Relaxed structures: Ta2NbRu3

In Ta2NbRu3, one Nb atom in 4 was replaced by Mn or Sn. All runs used one cell of 24 atoms, in which the atoms and the lattice relaxed.

Ta2NbRu3 (P4/mmm), relaxed in r2SCAN (VASP):
{"group": "P4/mmm", "cell": {"a": 3.058, "c": 10.226}, "sites": [["Nb", "1d", 0.5, 0.5, 0.5], ["Ru", "1a", 0, 0, 0], ["Ru", "2g", 0, 0, 0.3133], ["Ta", "2h", 0.5, 0.5, 0.1652]]}

Ta2NbRu3 (P4/mmm), relaxed in PBEsol (VASP):
{"group": "P4/mmm", "cell": {"a": 3.032, "c": 10.17}, "sites": [["Nb", "1d", 0.5, 0.5, 0.5], ["Ru", "1a", 0, 0, 0], ["Ru", "2g", 0, 0, 0.3179], ["Ta", "2h", 0.5, 0.5, 0.1657]]}

Mn substituting for Nb in Ta2NbRu3 (P4/mmm), 1 in 4, spin-polarized, relaxed in r2SCAN (VASP):
{"group": "I4/mmm", "cell": {"a": 6.12, "c": 20.061}, "sites": [["Mn", "2b", 0, 0, 0.5], ["Nb", "2a", 0, 0, 0], ["Nb", "4c", 0, 0.5, 0], ["Ru", "8f", 0.25, 0.25, 0.25], ["Ru", "16m", 0.2499, 0.2499, 0.4156], ["Ta", "4e", 0, 0, 0.1653], ["Ta", "4e", 0, 0, 0.335], ["Ta", "8g", 0, 0.5, 0.1661]]}

Mn substituting for Nb in Ta2NbRu3 (P4/mmm), 1 in 4, spin-polarized, relaxed in PBEsol (VASP):
{"group": "I4/mmm", "cell": {"a": 6.064, "c": 19.993}, "sites": [["Mn", "2b", 0, 0, 0.5], ["Nb", "2a", 0, 0, 0], ["Nb", "4c", 0, 0.5, 0], ["Ru", "8f", 0.25, 0.25, 0.25], ["Ru", "16m", 0.2491, 0.2491, 0.4166], ["Ta", "4e", 0, 0, 0.1652], ["Ta", "4e", 0, 0, 0.3347], ["Ta", "8g", 0, 0.5, 0.1658]]}

Sn substituting for Nb in Ta2NbRu3 (P4/mmm), 1 in 4, relaxed in r2SCAN (VASP):
{"group": "I4/mmm", "cell": {"a": 6.09, "c": 20.531}, "sites": [["Nb", "2a", 0, 0, 0], ["Nb", "4c", 0, 0.5, 0], ["Ru", "8f", 0.25, 0.25, 0.25], ["Ru", "16m", 0.2494, 0.2494, 0.0869], ["Sn", "2b", 0, 0, 0.5], ["Ta", "4e", 0, 0, 0.1666], ["Ta", "4e", 0, 0, 0.3326], ["Ta", "8g", 0, 0.5, 0.1675]]}

Sn substituting for Nb in Ta2NbRu3 (P4/mmm), 1 in 4, relaxed in PBEsol (VASP):
{"group": "I4/mmm", "cell": {"a": 6.04, "c": 20.442}, "sites": [["Nb", "2a", 0, 0, 0], ["Nb", "4c", 0, 0.5, 0], ["Ru", "8f", 0.25, 0.25, 0.25], ["Ru", "16m", 0.2493, 0.2493, 0.0852], ["Sn", "2b", 0, 0, 0.5], ["Ta", "4e", 0, 0, 0.1667], ["Ta", "4e", 0, 0, 0.3324], ["Ta", "8g", 0, 0.5, 0.1672]]}
